CsCuIrCl6 (P312)

CsCuIrCl6 was modelled from RbMgIrCl6 (P312) by replacing Rb by Cs, then replacing Mg by Cu.

PBEsol: plane-wave DFT (VASP), gave the structure
SevenNet-l3i5+D3(BJ): machine-learned potential, relaxed for itself

Computing times, on virtual CPUs of a shared Intel Xeon server
Method | k-points | One run
PBEsol (VASP) | 5×5×4 | not given
HLE17 (VASP) | 5×5×4 | not given
HSE06 (VASP) | 3×3×2 | not given
SevenNet-l3i5+D3(BJ) | n/a | under 1 s on 1 CPU
PBEsol+DMFT (w2dynamics) | 6×6×4 | 8.2 min on 8 CPUs
One run is the wall time to compute the 9-atom cell from scratch, at fixed geometry with those k-points, plus any analysis of its bands, orbitals and charges, which differs between methods. Semilocal runs correct the energies, forces and stresses of HSE06 (VASP) for a coarse k-mesh, and a single run's time leaves them out. DMFT's k-points and times are for primitive cells, which can have fewer atoms, and one run covers its bands and all the iterations of its loop.

A machine-learned potential finds that this structure, once disturbed, distorts and gains at least 6 meV per atom. PBEsol often misses the gap of magnetic compounds like this one. The spins were started parallel, and another order may lie lower.

The crystal is trigonal (P312). Its primitive cell in JSON:
{"lattice_angstrom": [[6.2038, 0.0, 0.0], [-3.1019, 5.3726, 0.0], [0.0, 0.0, 7.7348]], "species": ["Cu", "Cl", "Cl", "Cl", "Cl", "Cl", "Cl", "Cs", "Ir"], "fractional": [[0.3333, 0.6667, 0.5], [0.3682, 0.0131, 0.6693], [0.9869, 0.3551, 0.6693], [0.6449, 0.6318, 0.6693], [0.9869, 0.6318, 0.3307], [0.6449, 0.0131, 0.3307], [0.3682, 0.3551, 0.3307], [0.0, 0.0, 0.0], [0.6667, 0.3333, 0.5]]}

Property | Method and value
Formation energy (eV/atom) | PBEsol gives −0.889, SevenNet-l3i5+D3(BJ) gives −0.915
Spin moment per atom (μB) | PBEsol gives 0.11
Volume per atom (Å³) | PBEsol gives 28.65, SevenNet-l3i5+D3(BJ) gives 28.55
Bulk modulus (GPa) | SevenNet-l3i5+D3(BJ) gives 22
Highest TO phonon at Γ (cm⁻¹) | PBEsol gives 340, SevenNet-l3i5+D3(BJ) gives 324

It has no band gap in PBEsol. Dynamical mean-field theory (PBEsol+DMFT in w2dynamics; U = 9.4 eV and J = 0.98 eV on Cu d; a static U of 4 eV on Cl p) describes the paramagnet at 600 K. Such results depend on U and J, and some true Mott insulators stay metals. The paramagnet is a Fermi liquid. It has a mass enhancement of 1.0 and no large unscreened d moment.

At 0 K, PBEsol finds it unstable, with imaginary vibration at the zone centre (down to 79i cm⁻¹).